Crystal record: Eu3Pd12Ag8P6 (Fm-3m)

The starting structure is that of Tb3Pd20P6 (Fm-3m), with Tb replaced by Eu, and the Pd on one of its sites replaced by Ag.

Method
VASP relaxed the atoms and the lattice in PBE+U, with PBE PAW potentials (P, Pd, Ag, Eu), a 520 eV cutoff, Gaussian smearing of 0.1 eV, U = 6 eV on Eu f and 4×4×4 k-points along the computed cell's own vectors. The spins are collinear and spin–orbit coupling is left out, so no moment has an orbital part. An atom's moment is the part within a sphere round it, so the atoms' moments needn't add up to the cell's. In a test, a search of spin orders like the one below ended with antiparallel spins for three in four known antiferromagnets, and with parallel ones for seven in eight ferromagnets.

Computing times, on virtual CPUs of a shared Intel Xeon server
Method | k-points | Work | Runs | Total CPU time
PBE+U (VASP) | 4×4×4 | 1 cell of 29 atoms, relaxed | 4 | 18 h
A total includes any relaxation, mostly from another method's geometry, and further runs for band edges, spin states, other properties or references, whose cells and meshes can differ.

A machine-learned potential finds that the relaxed structure, once disturbed, distorts and gains about 7 meV per atom or more. The PBE+U formation energy is against the pure elements, each relaxed by the same method, and has no fitted corrections. In a test on known compounds, such values lay typically 0.05 eV per atom from measured enthalpies, and over 0.18 in one case of ten. It doesn't show whether the crystal is stable against other compounds.

Structure
The crystal is cubic, Fm-3m (No. 225), with a = 12.718 Å. These and the sites are of the conventional cell, and the computed one has 29 atoms.

Element | Site | Position | Spin moment in PBE+U (μB)
P | 24e | 0, 0, 0.2445 | 0.00
Pd | 48h | 0, 0.1741, 0.1741 | −0.01
Ag | 32f | 0.1129, 0.1129, 0.3871 | 0.00
Eu | 8c | 1/4, 1/4, 1/4 | 6.74
Eu | 4a | 0, 0, 0 | 6.67

Results
Net spin moment of the 29-atom cell: PBE+U gives 21.14 μB
Formation energy: PBE+U gives −0.350 eV/atom
Volume: PBE+U gives 17.73 Å³ per atom

In PBE+U the state given has parallel spins, and no gap or one of under 0.1 eV. Its spins started with sizes of 7 μB on Eu. The crystal was first relaxed from a start with parallel spins, and two other patterns of signs were then tried at that geometry. The first state is the one given. The nearest other had antiparallel spins that don't cancel, with a net moment of 7.00 μB for this cell, and lay within 1 meV per atom of Eu of it, above or below. So small a difference leaves the true order open. The relaxation kept the symmetry of the atoms and their starting spins. Any distortions of under 0.02 Å were then averaged out.